Relaxed structures: LaB6

Biaxial strain was applied to LaB6 in the (111) plane. Positive strain is tensile. The atoms and the rest of the lattice relaxed, so that the only stress is the imposed one.

LaB6 (Pm-3m), -1% biaxial strain in the (111) plane, relaxed in r2SCAN (VASP):
{"group": "R-3m", "cell": {"a": 5.813, "c": 7.245}, "sites": [["B", "18h", 0.1005, 0.201, 0.4008], ["La", "3a", 0, 0, 0]]}

LaB6 (Pm-3m), -1% biaxial strain in the (111) plane, relaxed in PBEsol (VASP):
{"group": "R-3m", "cell": {"a": 5.783, "c": 7.211}, "sites": [["B", "18h", 0.1007, 0.2014, 0.4008], ["La", "3a", 0, 0, 0]]}

LaB6 (Pm-3m), -2% biaxial strain in the (111) plane, relaxed in r2SCAN (VASP):
{"group": "R-3m", "cell": {"a": 5.754, "c": 7.305}, "sites": [["B", "18h", 0.1011, 0.2022, 0.4017], ["La", "3a", 0, 0, 0]]}

LaB6 (Pm-3m), -2% biaxial strain in the (111) plane, relaxed in PBEsol (VASP):
{"group": "R-3m", "cell": {"a": 5.725, "c": 7.275}, "sites": [["B", "18h", 0.1013, 0.2026, 0.4018], ["La", "3a", 0, 0, 0]]}

LaB6 (Pm-3m), -3% biaxial strain in the (111) plane, relaxed in r2SCAN (VASP):
{"group": "R-3m", "cell": {"a": 5.696, "c": 7.371}, "sites": [["B", "18h", 0.1017, 0.2035, 0.4028], ["La", "3a", 0, 0, 0]]}

LaB6 (Pm-3m), -3% biaxial strain in the (111) plane, relaxed in PBEsol (VASP):
{"group": "R-3m", "cell": {"a": 5.666, "c": 7.348}, "sites": [["B", "18h", 0.102, 0.204, 0.4029], ["La", "3a", 0, 0, 0]]}

LaB6 (Pm-3m), -3% biaxial strain in the (111) plane, other dimensions held, relaxed in r2SCAN (VASP):
{"group": "R-3m", "cell": {"a": 5.696, "c": 7.192}, "sites": [["B", "18h", 0.1011, 0.2022, 0.4013], ["La", "3a", 0, 0, 0]]}

LaB6 (Pm-3m), -3% biaxial strain in the (111) plane, other dimensions held, relaxed in PBEsol (VASP):
{"group": "R-3m", "cell": {"a": 5.666, "c": 7.154}, "sites": [["B", "18h", 0.1013, 0.2025, 0.4013], ["La", "3a", 0, 0, 0]]}
